Relaxed structures: CoPt

Biaxial strain was applied to CoPt in the (0001) plane. Positive strain is tensile. The atoms and the rest of the lattice relaxed, so that the only stress is the imposed one.

CoPt (P-3m1), spin-polarized, relaxed in LAK (VASP):
{"group": "P-3m1", "cell": {"a": 2.718, "c": 8.882}, "sites": [["Co", "2d", "1/3", "2/3", 0.1094], ["Pt", "2d", "1/3", "2/3", 0.6485]]}

CoPt (P-3m1), -0.5% biaxial strain in the (0001) plane, spin-polarized, relaxed in PBEsol (VASP) (doubtful):
{"group": "P-3m1", "cell": {"a": 2.646, "c": 8.563}, "sites": [["Co", "2d", "1/3", "2/3", 0.1076], ["Pt", "2d", "1/3", "2/3", 0.645]]}

CoPt (P-3m1), -0.5% biaxial strain in the (0001) plane, spin-polarized, relaxed in LAK (VASP):
{"group": "P-3m1", "cell": {"a": 2.704, "c": 8.916}, "sites": [["Co", "2d", "1/3", "2/3", 0.1094], ["Pt", "2d", "1/3", "2/3", 0.6487]]}

CoPt (P-3m1), +0.5% biaxial strain in the (0001) plane, spin-polarized, relaxed in PBEsol (VASP) (doubtful):
{"group": "P-3m1", "cell": {"a": 2.673, "c": 8.497}, "sites": [["Co", "2d", "1/3", "2/3", 0.1078], ["Pt", "2d", "1/3", "2/3", 0.6448]]}

CoPt (P-3m1), +0.5% biaxial strain in the (0001) plane, spin-polarized, relaxed in LAK (VASP):
{"group": "P-3m1", "cell": {"a": 2.732, "c": 8.843}, "sites": [["Co", "2d", "1/3", "2/3", 0.1095], ["Pt", "2d", "1/3", "2/3", 0.6483]]}

CoPt (P-3m1), +1% biaxial strain in the (0001) plane, spin-polarized, relaxed in PBEsol (VASP) (doubtful):
{"group": "P-3m1", "cell": {"a": 2.686, "c": 8.464}, "sites": [["Co", "2d", "1/3", "2/3", 0.1079], ["Pt", "2d", "1/3", "2/3", 0.6447]]}

CoPt (P-3m1), +1% biaxial strain in the (0001) plane, spin-polarized, relaxed in LAK (VASP):
{"group": "P-3m1", "cell": {"a": 2.745, "c": 8.799}, "sites": [["Co", "2d", "1/3", "2/3", 0.1096], ["Pt", "2d", "1/3", "2/3", 0.648]]}

CoPt (P-3m1), +1% biaxial strain in the (0001) plane, other dimensions held, spin-polarized, relaxed in PBEsol (VASP) (doubtful):
{"group": "P-3m1", "cell": {"a": 2.686, "c": 8.53}, "sites": [["Co", "2d", "1/3", "2/3", 0.1078], ["Pt", "2d", "1/3", "2/3", 0.6449]]}

CoPt (P-3m1), +1% biaxial strain in the (0001) plane, other dimensions held, spin-polarized, relaxed in LAK (VASP):
{"group": "P-3m1", "cell": {"a": 2.745, "c": 8.881}, "sites": [["Co", "2d", "1/3", "2/3", 0.1096], ["Pt", "2d", "1/3", "2/3", 0.6488]]}
